Relaxed structures: Ti6Ga2O

In Ti6Ga2O, every Ga atom was replaced by Al or In. Each began in the structure of Ti6Ga2O, and the atoms and the lattice relaxed within its symmetry.

Ti6Ga2O (Fm-3m), relaxed in LDA (GPAW):
{"group": "Fm-3m", "cell": {"a": 7.958}, "sites": [["Ga", "8c", 0.25, 0.25, 0.25], ["O", "4a", 0, 0, 0], ["Ti", "24e", 0, 0, 0.259]]}

Ti6Ga2O (Fm-3m), relaxed in MS2 (VASP):
{"group": "Fm-3m", "cell": {"a": 8.084}, "sites": [["Ga", "8c", 0.25, 0.25, 0.25], ["O", "4a", 0, 0, 0], ["Ti", "24e", 0, 0, 0.2593]]}

Ti6Ga2O (Fm-3m), relaxed in MS1 (VASP):
{"group": "Fm-3m", "cell": {"a": 8.133}, "sites": [["Ga", "8c", 0.25, 0.25, 0.25], ["O", "4a", 0, 0, 0], ["Ti", "24e", 0, 0, 0.2598]]}

Ti6Al2O (Fm-3m), relaxed in LDA (GPAW):
{"group": "Fm-3m", "cell": {"a": 8.012}, "sites": [["Al", "8c", 0.25, 0.25, 0.25], ["O", "4a", 0, 0, 0], ["Ti", "24e", 0, 0, 0.2589]]}

Ti6Al2O (Fm-3m), relaxed in MS2 (VASP):
{"group": "Fm-3m", "cell": {"a": 8.134}, "sites": [["Al", "8c", 0.25, 0.25, 0.25], ["O", "4a", 0, 0, 0], ["Ti", "24e", 0, 0, 0.2595]]}

Ti6Al2O (Fm-3m), relaxed in MS1 (VASP):
{"group": "Fm-3m", "cell": {"a": 8.172}, "sites": [["Al", "8c", 0.25, 0.25, 0.25], ["O", "4a", 0, 0, 0], ["Ti", "24e", 0, 0, 0.2599]]}

Ti6In2O (Fm-3m), relaxed in LDA (GPAW):
{"group": "Fm-3m", "cell": {"a": 8.172}, "sites": [["In", "8c", 0.25, 0.25, 0.25], ["O", "4a", 0, 0, 0], ["Ti", "24e", 0, 0, 0.2586]]}

Ti6In2O (Fm-3m), relaxed in MS2 (VASP):
{"group": "Fm-3m", "cell": {"a": 8.3}, "sites": [["In", "8c", 0.25, 0.25, 0.25], ["O", "4a", 0, 0, 0], ["Ti", "24e", 0, 0, 0.2594]]}

Ti6In2O (Fm-3m), relaxed in MS1 (VASP):
{"group": "Fm-3m", "cell": {"a": 8.349}, "sites": [["In", "8c", 0.25, 0.25, 0.25], ["O", "4a", 0, 0, 0], ["Ti", "24e", 0, 0, 0.2599]]}

Ti6Al2O (Fm-3m), held on the lattice of Ti6Ga2O, relaxed in r2SCAN (VASP):
{"group": "Fm-3m", "cell": {"a": 8.102}, "sites": [["Al", "8c", 0.25, 0.25, 0.25], ["O", "4a", 0, 0, 0], ["Ti", "24e", 0, 0, 0.2596]]}

Ti6Al2O (Fm-3m), held on the lattice of Ti6Ga2O, relaxed in PBEsol (VASP):
{"group": "Fm-3m", "cell": {"a": 8.029}, "sites": [["Al", "8c", 0.25, 0.25, 0.25], ["O", "4a", 0, 0, 0], ["Ti", "24e", 0, 0, 0.2591]]}

Ti6Al2O (Fm-3m), held on the lattice of Ti6Ga2O, relaxed in LDA (GPAW):
{"group": "Fm-3m", "cell": {"a": 7.958}, "sites": [["Al", "8c", 0.25, 0.25, 0.25], ["O", "4a", 0, 0, 0], ["Ti", "24e", 0, 0, 0.259]]}

Ti6Al2O (Fm-3m), held on the lattice of Ti6Ga2O, relaxed in MS2 (VASP):
{"group": "Fm-3m", "cell": {"a": 8.083}, "sites": [["Al", "8c", 0.25, 0.25, 0.25], ["O", "4a", 0, 0, 0], ["Ti", "24e", 0, 0, 0.2596]]}

Ti6Al2O (Fm-3m), held on the lattice of Ti6Ga2O, relaxed in MS1 (VASP):
{"group": "Fm-3m", "cell": {"a": 8.133}, "sites": [["Al", "8c", 0.25, 0.25, 0.25], ["O", "4a", 0, 0, 0], ["Ti", "24e", 0, 0, 0.2599]]}

Ti6Al2O (Fm-3m), held on the lattice of Ti6Ga2O, relaxed in HSE06 (VASP):
{"group": "Fm-3m", "cell": {"a": 8.074}, "sites": [["Al", "8c", 0.25, 0.25, 0.25], ["O", "4a", 0, 0, 0], ["Ti", "24e", 0, 0, 0.2609]]}
